Relaxed structures: Hf3Zr2Se10

One point defect at a time was put into Hf3Zr2Se10: Zr vacancy; Hf vacancy (site 1 of 2); H interstitial. The perfect cell has 45 atoms. Its lattice was held, and the atoms relaxed.

A neutral Zr vacancy in Hf3Zr2Se10 (P-3m1), 45-atom cell, spin-polarized, relaxed in PBE+D3(BJ):
{"group": "P31m", "cell": {"a": 6.456, "c": 30.323}, "sites": [["Hf", "1a", 0, 0, 0.0036], ["Hf", "1a", 0, 0, 0.3961], ["Hf", "1a", 0, 0, 0.599], ["Hf", "2b", "1/3", "2/3", 0.0035], ["Hf", "2b", "1/3", "2/3", 0.3962], ["Hf", "2b", "1/3", "2/3", 0.599], ["Se", "3c", 0, 0.3197, 0.249], ["Se", "3c", 0, 0.3329, 0.4485], ["Se", "3c", 0, 0.3333, 0.6514], ["Se", "3c", 0, 0.3334, 0.8543], ["Se", "3c", 0, 0.3341, 0.0559], ["Se", "3c", 0, 0.6659, 0.3438], ["Se", "3c", 0, 0.6667, 0.5467], ["Se", "3c", 0, 0.6667, 0.7485], ["Se", "3c", 0, 0.6671, 0.9512], ["Se", "3c", 0, 0.6803, 0.1507], ["Zr", "1a", 0, 0, 0.8014], ["Zr", "2b", "1/3", "2/3", 0.1998], ["Zr", "2b", "1/3", "2/3", 0.8014]]}

A neutral Hf vacancy (site 1 of 2) in Hf3Zr2Se10 (P-3m1), 45-atom cell, relaxed in PBE+D3(BJ):
{"group": "P-31m", "cell": {"a": 6.456, "c": 30.323}, "sites": [["Hf", "2c", "1/3", "2/3", 0], ["Hf", "2e", 0, 0, 0.3981], ["Hf", "4h", "1/3", "2/3", 0.3981], ["Se", "6k", 0, 0.3246, 0.0488], ["Se", "6k", 0, 0.3326, 0.2484], ["Se", "6k", 0, "1/3", 0.4505], ["Se", "6k", 0, 0.3333, 0.6542], ["Se", "6k", 0, 0.3344, 0.8577], ["Zr", "2e", 0, 0, 0.1952], ["Zr", "4h", "1/3", "2/3", 0.1954]]}

A neutral H interstitial in Hf3Zr2Se10 (P-3m1), 45-atom cell, spin-polarized, relaxed in PBE+D3(BJ):
46
Lattice="5.5914 3.2282 0 0 -6.4564 0 0 0 -30.3228" pbc="T T T"
Hf 1.866 -3.229 -30.298
Hf 0.003 -0.001 -30.298
Hf 3.73 -0.001 -30.298
Se 0.003 -4.305 -28.717
Se 1.867 -1.077 -28.717
Se 3.73 2.151 -28.717
Se 0.01 -2.154 -25.854
Se 3.738 -2.154 -25.854
Se 1.874 1.074 -25.854
Zr 1.874 -3.23 -24.254
Zr 0.011 -0.002 -24.254
Zr 3.738 -0.002 -24.254
Se 0.011 -4.306 -22.649
Se 1.875 -1.078 -22.649
Se 3.738 2.15 -22.65
Se 0.018 -2.156 -19.788
Se 3.744 -2.158 -19.787
Se 1.882 1.074 -19.787
Hf 1.877 -3.23 -18.213
Hf 0.019 -0.005 -18.215
Hf 3.745 -0.006 -18.215
Se 0.017 -4.315 -16.613
Se 1.886 -1.077 -16.613
Se 3.742 2.15 -16.613
H 5.473 1.121 -15.038
Se 1.852 -5.383 -13.668
Se 3.719 -2.148 -13.668
Se 5.576 1.079 -13.545
Hf 1.961 -3.29 -12.035
Hf 5.578 -3.107 -12.026
Hf 3.612 -0.057 -12.024
Se 1.795 -1.11 -10.476
Se 5.583 -1.009 -10.475
Se 3.765 2.126 -10.469
Se 1.858 -5.38 -7.629
Se 3.722 -2.151 -7.629
Se 5.586 1.077 -7.621
Zr 1.859 -3.228 -6.017
Zr 5.586 -3.228 -6.016
Zr 3.722 0 -6.016
Se 3.722 -4.304 -4.42
Se 1.859 -1.076 -4.42
Se 5.586 -1.076 -4.42
Se 0.002 -2.153 -1.559
Se 3.73 -2.153 -1.559
Se 1.866 1.075 -1.559
